Relaxed structures: H8TiN2F6

In H8TiN2F6, every N atom was replaced by P or As. Each began in the structure of H8TiN2F6, and the atoms and the lattice relaxed within its symmetry.

H8TiN2F6 (P-3m1), relaxed in HSE06+D3 (VASP):
{"group": "P-3m1", "cell": {"a": 5.935, "c": 4.656}, "sites": [["F", "6i", 0.1501, 0.3002, 0.7731], ["H", "2d", "1/3", "2/3", 0.0993], ["H", "6i", 0.2403, 0.4805, 0.395], ["N", "2d", "1/3", "2/3", 0.3181], ["Ti", "1a", 0, 0, 0]]}

H8TiN2F6 (P-3m1), relaxed in rev-vdW-DF2 (VASP):
{"group": "P-3m1", "cell": {"a": 5.923, "c": 4.666}, "sites": [["F", "6i", 0.1518, 0.3037, 0.771], ["H", "2d", "1/3", "2/3", 0.0831], ["H", "6i", 0.2389, 0.4778, 0.3811], ["N", "2d", "1/3", "2/3", 0.3043], ["Ti", "1a", 0, 0, 0]]}

H8TiN2F6 (P-3m1), relaxed in r2SCAN+D3(BJ) (VASP):
{"group": "P-3m1", "cell": {"a": 5.858, "c": 4.611}, "sites": [["F", "6i", 0.1526, 0.3052, 0.7695], ["H", "2d", "1/3", "2/3", 0.0815], ["H", "6i", 0.2388, 0.4776, 0.3807], ["N", "2d", "1/3", "2/3", 0.3033], ["Ti", "1a", 0, 0, 0]]}

H8TiP2F6 (P-3m1), unstable to distortion according to a learned potential, relaxed in rev-vdW-DF2 (VASP):
{"group": "P-3m1", "cell": {"a": 6.328, "c": 5.277}, "sites": [["F", "6i", 0.1421, 0.2842, 0.796], ["H", "2d", "1/3", "2/3", 0.045], ["H", "6i", 0.213, 0.426, 0.4019], ["P", "2d", "1/3", "2/3", 0.3113], ["Ti", "1a", 0, 0, 0]]}

H8TiP2F6 (P-3m1), unstable to distortion according to a learned potential, relaxed in r2SCAN+D3(BJ) (VASP):
{"group": "P-3m1", "cell": {"a": 6.23, "c": 5.299}, "sites": [["F", "6i", 0.1434, 0.2868, 0.7978], ["H", "2d", "1/3", "2/3", 0.0538], ["H", "6i", 0.2124, 0.4248, 0.4062], ["P", "2d", "1/3", "2/3", 0.3165], ["Ti", "1a", 0, 0, 0]]}

H8TiAs2F6 (P-3m1), unstable to distortion according to a learned potential, relaxed in HSE06+D3 (VASP):
{"group": "P-3m1", "cell": {"a": 6.539, "c": 5.308}, "sites": [["As", "2d", "1/3", "2/3", 0.3123], ["F", "6i", 0.1362, 0.2723, 0.7988], ["H", "2d", "1/3", "2/3", 0.0337], ["H", "6i", 0.2104, 0.4208, 0.4068], ["Ti", "1a", 0, 0, 0]]}

H8TiAs2F6 (P-3m1), unstable to distortion according to a learned potential, relaxed in rev-vdW-DF2 (VASP):
{"group": "P-3m1", "cell": {"a": 6.478, "c": 5.321}, "sites": [["As", "2d", "1/3", "2/3", 0.3096], ["F", "6i", 0.1388, 0.2776, 0.7975], ["H", "2d", "1/3", "2/3", 0.0278], ["H", "6i", 0.2077, 0.4153, 0.4048], ["Ti", "1a", 0, 0, 0]]}

H8TiAs2F6 (P-3m1), unstable to distortion according to a learned potential, relaxed in r2SCAN+D3(BJ) (VASP):
{"group": "P-3m1", "cell": {"a": 6.396, "c": 5.314}, "sites": [["As", "2d", "1/3", "2/3", 0.3137], ["F", "6i", 0.1397, 0.2794, 0.7982], ["H", "2d", "1/3", "2/3", 0.0352], ["H", "6i", 0.2078, 0.4156, 0.4082], ["Ti", "1a", 0, 0, 0]]}
